Crystal record: Pd3CoPtNi7 (Pmm2)

Pd3CoPtNi7 was derived from Fe3CoPtNi7 (Pmm2; itself made from Ni3Fe by substitution) by replacing Fe by Pd.

Method
The geometry is from r2SCAN (our DFT code, 500 eV cutoff) under symmetry constraints. Single-point runs followed with the hybrid HSE06 (our DFT code). Values from PBEsol (our DFT code) follow a separate relaxation.

Computing times, on virtual CPUs of a shared AMD EPYC server
Method | k-points | One run
r2SCAN (our DFT code) | 10×9×3 | 3.5 min on 2 CPUs
r2SCAN (VASP) | 10×9×3 | not given
PBEsol (our DFT code) | 10×9×3 | 3.3 min on 1 CPU
MS-B86bl (VASP) | 10×9×3 | not given
r2SCAN (our DFT code, second run) | 10×9×3 | 2.1 min on 2 CPUs
HSE06 (our DFT code) | 10×9×3 | 3.4 min on 16 CPUs
PBEsol+DMFT (w2dynamics) | 10×10×4 | not given
One run is the wall time to compute the 12-atom cell from scratch, at fixed geometry with those k-points, plus any analysis of its bands, orbitals and charges, which differs between methods. DMFT's k-points and times are for primitive cells, which can have fewer atoms, and one run covers its bands and all the iterations of its loop.

r2SCAN tends to overstate a metal's moments. HSE06 tends to make a metal's bands too wide and its moments too large, so a GGA is often nearer to measurement. The density of states is a broadened average over interpolated bands, and can be 20% or more from the value at the Fermi level itself. Bulk Pd3CoPtNi7 was computed with parallel spins. At its relaxed geometry under PBEsol, the lower of two antiparallel starts ends about 25 meV per magnetic atom higher, and no other order was tried.

Structure
The crystal is orthorhombic (Pmm2). Its primitive cell in fractional coordinates:
a, b, c = 3.714, 3.663, 10.798 Å; α, β, γ = 90°, 90°, 90°
Pd 0 0 0.0045
Pd 0 0 0.3302
Pd 0 0 0.6656
Co 0.5 0 0.8392
Ni 0.5 0.5 0.0034
Ni 0.5 0 0.169
Ni 0 0.5 0.1668
Ni 0.5 0.5 0.3301
Ni 0.5 0 0.4918
Ni 0 0.5 0.4941
Ni 0 0.5 0.8393
Pt 0.5 0.5 0.6659

Properties
Method | Formation energy (eV/atom) | Spin moment per atom (μB) | Volume per atom (Å³) | Density of states within 0.4 eV of E_F (states/eV per atom)
r2SCAN | 0.018 | 0.74 | 12.24 | 1.12
HSE06 | n/a | 0.81 | n/a | 0.37
PBEsol | 0.029 | 0.67 | 11.98 | 1.41

It has no band gap in r2SCAN, and the states at the Fermi level are mainly Ni d. It has none in HSE06 either. Dynamical mean-field theory (PBEsol+DMFT in w2dynamics; U = 7.3 eV and J = 0.88 eV on Co d; U = 8.5 eV and J = 0.93 eV on Ni d; U = 5.1 eV and J = 0.7 eV on Pd d) describes the paramagnet at 600 K. Such results depend on U and J. The paramagnet is a metal whose carriers scatter off the localised d electrons of Co, so no mass enhancement is given. It has unscreened d moments of up to 1.7 μB.

Stability
At 0 K, the machine-learned potential PET-OMat-S finds no imaginary vibration in a supercell of 48 atoms.